Relaxed structures: TiMoSi2

Films of TiMoSi2 with (010) faces were cut to different thicknesses. Each has the bulk's composition, and bare surfaces. Indices refer to the conventional cell of the ordered crystal (P21/m). The in-plane lattice was held at the bulk's, and all atoms relaxed.

The (010) surface of TiMoSi2 (P21/m), 4.0 Å film, relaxed in PBEsol (Quantum ESPRESSO):
8
Lattice="5.8955 -0.0007 0 -0.1138 4.8279 0 0 0 14.9909" pbc="T T F"
Si 2.818 0.822 6.041
Si 0.587 1.953 6.397
Ti 3.794 3.149 6.444
Mo 1.06 4.251 7.284
Mo 4.721 0.576 7.707
Ti 1.987 1.678 8.547
Si 5.195 2.874 8.594
Si 2.963 4.005 8.95

The (010) surface of TiMoSi2 (P21/m), 6.0 Å film, relaxed in PBEsol (Quantum ESPRESSO):
12
Lattice="5.8955 -0.0007 0 -0.1138 4.8279 0 0 0 16.9818" pbc="T T F"
Si 0.342 1.717 6.404
Si 3.08 0.703 6.452
Ti 3.878 3.08 6.681
Mo 0.868 4.183 6.916
Mo 4.936 0.538 8.491
Ti 1.954 1.852 8.491
Si 5.524 2.869 8.491
Si 2.663 4.25 8.491
Mo 0.868 4.183 10.066
Ti 3.878 3.08 10.301
Si 3.08 0.703 10.53
Si 0.342 1.717 10.578

The (010) surface of TiMoSi2 (P21/m), 8.0 Å film, relaxed in PBEsol (Quantum ESPRESSO):
16
Lattice="5.8955 -0.0007 0 -0.1138 4.8279 0 0 0 18.9727" pbc="T T F"
Si 0.423 1.825 6.399
Si 3.055 0.722 6.47
Mo 0.845 4.267 6.728
Ti 3.864 3.088 6.786
Mo 4.866 0.665 8.36
Si 5.641 3.113 8.539
Si 2.471 4.195 8.536
Ti 1.902 1.767 8.628
Ti 3.88 3.06 10.345
Si 3.311 0.632 10.436
Si 0.141 1.714 10.433
Mo 0.916 4.162 10.613
Mo 4.936 0.56 12.244
Ti 1.917 1.739 12.187
Si 2.727 4.105 12.502
Si 5.358 3.002 12.574
